Relaxed structures: Ge6SSeTe4

In Ge6SSeTe4, every Ge atom was replaced by Cd, Sn or Pb. Each began in the structure of Ge6SSeTe4, and the atoms and the lattice relaxed within its symmetry.

Ge6SSeTe4 (P3m1), relaxed in rVV10 (our DFT code):
{"group": "P3m1", "cell": {"a": 4.164, "c": 21.755}, "sites": [["Ge", "1a", 0, 0, 0.5138], ["Ge", "1a", 0, 0, 0.989], ["Ge", "1b", "1/3", "2/3", 0.1646], ["Ge", "1b", "1/3", "2/3", 0.6698], ["Ge", "1c", "2/3", "1/3", 0.3393], ["Ge", "1c", "2/3", "1/3", 0.8454], ["S", "1b", "1/3", "2/3", 0.8969], ["Se", "1c", "2/3", "1/3", 0.5729], ["Te", "1a", 0, 0, 0.235], ["Te", "1a", 0, 0, 0.7406], ["Te", "1b", "1/3", "2/3", 0.4097], ["Te", "1c", "2/3", "1/3", 0.0599]]}

Cd6SSeTe4 (P3m1), relaxed in rVV10 (our DFT code) (doubtful):
{"group": "P3m1", "cell": {"a": 4.219, "c": 20.984}, "sites": [["Cd", "1a", 0, 0, 0.5074], ["Cd", "1a", 0, 0, 0.9782], ["Cd", "1b", "1/3", "2/3", 0.1541], ["Cd", "1b", "1/3", "2/3", 0.6611], ["Cd", "1c", "2/3", "1/3", 0.3312], ["Cd", "1c", "2/3", "1/3", 0.8363], ["S", "1b", "1/3", "2/3", 0.9084], ["Se", "1c", "2/3", "1/3", 0.5834], ["Te", "1a", 0, 0, 0.2427], ["Te", "1a", 0, 0, 0.7489], ["Te", "1b", "1/3", "2/3", 0.4179], ["Te", "1c", "2/3", "1/3", 0.0675]]}

Cd6SSeTe4 (P3m1), relaxed in r2SCAN+rVV10 (our DFT code):
{"group": "P3m1", "cell": {"a": 4.147, "c": 20.492}, "sites": [["Cd", "1a", 0, 0, 0.5072], ["Cd", "1a", 0, 0, 0.9785], ["Cd", "1b", "1/3", "2/3", 0.1542], ["Cd", "1b", "1/3", "2/3", 0.6613], ["Cd", "1c", "2/3", "1/3", 0.3312], ["Cd", "1c", "2/3", "1/3", 0.8358], ["S", "1b", "1/3", "2/3", 0.9082], ["Se", "1c", "2/3", "1/3", 0.5834], ["Te", "1a", 0, 0, 0.2428], ["Te", "1a", 0, 0, 0.7486], ["Te", "1b", "1/3", "2/3", 0.4181], ["Te", "1c", "2/3", "1/3", 0.0675]]}

Cd6SSeTe4 (P3m1), relaxed in LDA (CP2K):
{"group": "P3m1", "cell": {"a": 4.09, "c": 20.368}, "sites": [["Cd", "1a", 0, 0, 0.5075], ["Cd", "1a", 0, 0, 0.9783], ["Cd", "1b", "1/3", "2/3", 0.1543], ["Cd", "1b", "1/3", "2/3", 0.6606], ["Cd", "1c", "2/3", "1/3", 0.3312], ["Cd", "1c", "2/3", "1/3", 0.8364], ["S", "1b", "1/3", "2/3", 0.9082], ["Se", "1c", "2/3", "1/3", 0.5833], ["Te", "1a", 0, 0, 0.2428], ["Te", "1a", 0, 0, 0.7485], ["Te", "1b", "1/3", "2/3", 0.418], ["Te", "1c", "2/3", "1/3", 0.0678]]}

Sn6SSeTe4 (P3m1), relaxed in r2SCAN+rVV10 (our DFT code):
{"group": "P3m1", "cell": {"a": 4.37, "c": 21.507}, "sites": [["S", "1b", "1/3", "2/3", 0.903], ["Se", "1c", "2/3", "1/3", 0.5792], ["Sn", "1a", 0, 0, 0.5099], ["Sn", "1a", 0, 0, 0.982], ["Sn", "1b", "1/3", "2/3", 0.1583], ["Sn", "1b", "1/3", "2/3", 0.6645], ["Sn", "1c", "2/3", "1/3", 0.3341], ["Sn", "1c", "2/3", "1/3", 0.8409], ["Te", "1a", 0, 0, 0.2398], ["Te", "1a", 0, 0, 0.7461], ["Te", "1b", "1/3", "2/3", 0.4155], ["Te", "1c", "2/3", "1/3", 0.0637]]}

Sn6SSeTe4 (P3m1), relaxed in LDA (CP2K):
{"group": "P3m1", "cell": {"a": 4.318, "c": 21.072}, "sites": [["S", "1b", "1/3", "2/3", 0.9055], ["Se", "1c", "2/3", "1/3", 0.5816], ["Sn", "1a", 0, 0, 0.5089], ["Sn", "1a", 0, 0, 0.9797], ["Sn", "1b", "1/3", "2/3", 0.1562], ["Sn", "1b", "1/3", "2/3", 0.6627], ["Sn", "1c", "2/3", "1/3", 0.3325], ["Sn", "1c", "2/3", "1/3", 0.8396], ["Te", "1a", 0, 0, 0.241], ["Te", "1a", 0, 0, 0.7477], ["Te", "1b", "1/3", "2/3", 0.4171], ["Te", "1c", "2/3", "1/3", 0.0646]]}

Pb6SSeTe4 (P3m1), relaxed in r2SCAN+rVV10 (our DFT code):
{"group": "P3m1", "cell": {"a": 4.484, "c": 21.93}, "sites": [["Pb", "1a", 0, 0, 0.5064], ["Pb", "1a", 0, 0, 0.9791], ["Pb", "1b", "1/3", "2/3", 0.155], ["Pb", "1b", "1/3", "2/3", 0.6607], ["Pb", "1c", "2/3", "1/3", 0.3306], ["Pb", "1c", "2/3", "1/3", 0.837], ["S", "1b", "1/3", "2/3", 0.9081], ["Se", "1c", "2/3", "1/3", 0.5833], ["Te", "1a", 0, 0, 0.2427], ["Te", "1a", 0, 0, 0.7487], ["Te", "1b", "1/3", "2/3", 0.4182], ["Te", "1c", "2/3", "1/3", 0.0672]]}

Pb6SSeTe4 (P3m1), relaxed in LDA (CP2K):
{"group": "P3m1", "cell": {"a": 4.389, "c": 21.469}, "sites": [["Pb", "1a", 0, 0, 0.5068], ["Pb", "1a", 0, 0, 0.9787], ["Pb", "1b", "1/3", "2/3", 0.1549], ["Pb", "1b", "1/3", "2/3", 0.6607], ["Pb", "1c", "2/3", "1/3", 0.3307], ["Pb", "1c", "2/3", "1/3", 0.8372], ["S", "1b", "1/3", "2/3", 0.908], ["Se", "1c", "2/3", "1/3", 0.5833], ["Te", "1a", 0, 0, 0.2427], ["Te", "1a", 0, 0, 0.7487], ["Te", "1b", "1/3", "2/3", 0.4184], ["Te", "1c", "2/3", "1/3", 0.067]]}

Sn6SSeTe4 (P3m1), held on the lattice of Ge6SSeTe4, relaxed in rVV10 (our DFT code):
{"group": "P3m1", "cell": {"a": 4.163, "c": 21.782}, "sites": [["S", "1b", "1/3", "2/3", 0.9081], ["Se", "1c", "2/3", "1/3", 0.5837], ["Sn", "1a", 0, 0, 0.5063], ["Sn", "1a", 0, 0, 0.9786], ["Sn", "1b", "1/3", "2/3", 0.1545], ["Sn", "1b", "1/3", "2/3", 0.6613], ["Sn", "1c", "2/3", "1/3", 0.3305], ["Sn", "1c", "2/3", "1/3", 0.8374], ["Te", "1a", 0, 0, 0.2424], ["Te", "1a", 0, 0, 0.7495], ["Te", "1b", "1/3", "2/3", 0.4184], ["Te", "1c", "2/3", "1/3", 0.0663]]}

Sn6SSeTe4 (P3m1), held on the lattice of Ge6SSeTe4, relaxed in r2SCAN+rVV10 (our DFT code):
{"group": "P3m1", "cell": {"a": 4.068, "c": 21.182}, "sites": [["S", "1b", "1/3", "2/3", 0.9079], ["Se", "1c", "2/3", "1/3", 0.5842], ["Sn", "1a", 0, 0, 0.5065], ["Sn", "1a", 0, 0, 0.9782], ["Sn", "1b", "1/3", "2/3", 0.1541], ["Sn", "1b", "1/3", "2/3", 0.6615], ["Sn", "1c", "2/3", "1/3", 0.3305], ["Sn", "1c", "2/3", "1/3", 0.8377], ["Te", "1a", 0, 0, 0.2422], ["Te", "1a", 0, 0, 0.7499], ["Te", "1b", "1/3", "2/3", 0.4188], ["Te", "1c", "2/3", "1/3", 0.0655]]}

Sn6SSeTe4 (P3m1), held on the lattice of Ge6SSeTe4, relaxed in LDA (CP2K):
{"group": "P3m1", "cell": {"a": 4.038, "c": 20.412}, "sites": [["S", "1b", "1/3", "2/3", 0.9076], ["Se", "1c", "2/3", "1/3", 0.5844], ["Sn", "1a", 0, 0, 0.5074], ["Sn", "1a", 0, 0, 0.9772], ["Sn", "1b", "1/3", "2/3", 0.1537], ["Sn", "1b", "1/3", "2/3", 0.6616], ["Sn", "1c", "2/3", "1/3", 0.3307], ["Sn", "1c", "2/3", "1/3", 0.8384], ["Te", "1a", 0, 0, 0.242], ["Te", "1a", 0, 0, 0.7502], ["Te", "1b", "1/3", "2/3", 0.4192], ["Te", "1c", "2/3", "1/3", 0.0646]]}
